Orthorhombic Ni4Al from first principles

The starting structure is a calculated one from the Alexandria database (agm005543737).

How was it computed?
Our DFT code relaxed the cell in r2SCAN, with our DFT code's soft PAW datasets, plane waves to 500 eV, Gaussian smearing of 0.1 eV. That geometry also served for the hybrid HSE06 (our DFT code) and PBEsol+SOC (VASP). A copy was also relaxed with PBEsol (our DFT code).

Computing times, on virtual CPUs of a shared AMD EPYC server
Method | k-points | One run
r2SCAN (our DFT code) | 9×9×9 | 2.2 min on 2 CPUs
r2SCAN (VASP) | 9×9×9 | not given
PBEsol (our DFT code) | 9×9×9 | 2.9 min on 1 CPU
PBEsol+SOC (VASP) | 9×9×9 | not given
r2SCAN (our DFT code, second run) | 9×9×9 | 66 s on 2 CPUs
HSE06 (our DFT code) | 9×9×9 | 2 min on 16 CPUs
PBEsol+DMFT (w2dynamics) | 10×10×10 | not given
One run is the wall time to compute the 10-atom cell from scratch, at fixed geometry with those k-points, plus any analysis of its bands, orbitals and charges, which differs between methods. DMFT's k-points and times are for primitive cells, which can have fewer atoms, and one run covers its bands and all the iterations of its loop.

r2SCAN tends to overstate a metal's moments. HSE06 tends to make a metal's bands too wide and its moments too large, so a GGA is often nearer to measurement. The density of states is a broadened average over interpolated bands, and can be 20% or more from the value at the Fermi level itself. The spins were started parallel, and another order may lie lower.

Where are the atoms?
{"space_group": "Imma (No. 74)", "abc_angstrom": [3.787, 4.885, 11.904], "angles": [90, 90, 90], "sites": [["Al", "4e", 0, 0.25, 0.605], ["Ni", "4a", 0, 0, 0], ["Ni", "4e", 0, 0.25, 0.395], ["Ni", "8h", 0, 0.0057, 0.1972]]}

What does the calculation predict?
Property | r2SCAN | HSE06 | PBEsol | PBEsol+SOC
Formation energy (eV/atom) | −0.257 | n/a | −0.283 | n/a
Spin moment per atom (μB) | 0.26 | 0.43 | 0.10 | 0.10
Volume per atom (Å³) | 11.01 | n/a | 10.92 | n/a
Density of states at E_F (states/eV per atom) | 0.69 | 0.33 | 1.08 | 1.09
Highest phonon at Γ (cm⁻¹) | n/a | n/a | 365 | n/a

It has no band gap in r2SCAN, and the states at the Fermi level are mainly Ni d. It has none in HSE06 either. The force field EAM disagrees on the volume per atom, giving 12.14 Å³. Dynamical mean-field theory (PBEsol+DMFT in w2dynamics; U = 8.5 eV and J = 0.93 eV on Ni d) describes the paramagnet at 600 K. Such results depend on U and J. The paramagnet is a Fermi liquid. It has a mass enhancement of 1.7 and no large unscreened d moment.

What is known of its stability?
At 0 K, PBEsol finds it unstable, with imaginary vibration at the zone centre (down to 40i cm⁻¹).